Crystal record: MgPt6Si (P4/mmm)

MgPt6Si was built from MgPt6Al (P4/mmm) by replacing Al by Si.

Method
r2SCAN: meta-GGA DFT (our DFT code), gave the structure
HSE06: hybrid DFT (our DFT code), relaxed for itself
PBEsol: plane-wave DFT (our DFT code), relaxed for itself
HSE03+SOC: hybrid DFT (our DFT code), relaxed for itself

Computing times, on virtual CPUs of a shared AMD EPYC server
Method | k-points | One run
r2SCAN (our DFT code) | 9×9×5 | 42 s on 1 CPU
PBEsol (our DFT code) | 9×9×5 | 34 s on 1 CPU
OFR2 (VASP) | 9×9×5 | not given
MS2 (VASP) | 9×9×5 | not given
HSE06 (our DFT code) | 7×7×4 | 40 s on 4 CPUs
HSE03+SOC (our DFT code) | 7×7×4 | 76 s on 16 CPUs
One run is the wall time to compute the 8-atom cell from scratch, at fixed geometry with those k-points, plus any analysis of its bands, orbitals and charges, which differs between methods.

A machine-learned potential finds that this structure, once disturbed, distorts and gains at least 25 meV per atom. HSE06 tends to make a metal's bands too wide and its moments too large, so a GGA is often nearer to measurement. HSE03+SOC tends to make a metal's bands too wide and its moments too large, so a GGA is often nearer to measurement. HSE03 is the screened hybrid HSE with about the range that was first printed for it, which is shorter than HSE06's. The density of states is a broadened average over interpolated bands, and can be 20% or more from the value at the Fermi level itself.

Structure
The crystal is tetragonal (P4/mmm). Its primitive cell in POSCAR format:
MgPt6Si
1.0
3.9003 0 0
0 3.9003 0
0 0 7.7935
Mg Si Pt
1 1 6
Direct
0 0 0
0 0 0.5
0.5 0.5 0
0.5 0.5 0.5
0 0.5 0.2567
0 0.5 0.7433
0.5 0 0.2567
0.5 0 0.7433

Properties
Formation energy (eV/atom): r2SCAN gives −0.500, HSE06 gives −0.597, PBEsol gives −0.506
Volume per atom (Å³): r2SCAN gives 14.82, HSE06 gives 14.70, PBEsol gives 14.63, HSE03+SOC gives 14.72
Bulk modulus (GPa): PBEsol gives 237
Density of states at E_F (states/eV per atom): r2SCAN gives 0.61, HSE06 gives 0.48, PBEsol gives 0.62, HSE03+SOC gives 0.51
Shear modulus (GPa): PBEsol gives 89
Debye temperature from elasticity (K): PBEsol gives 310
Highest phonon at Γ (cm⁻¹): HSE06 gives 299, PBEsol gives 302

It has no band gap in r2SCAN, and the states at the Fermi level are mainly Pt d. It has none in HSE06 or HSE03+SOC either.

Stability
At 0 K, PBEsol finds no imaginary vibration at the zone centre, though HSE06 finds it unstable, with imaginary vibration at the zone centre (down to 46i cm⁻¹).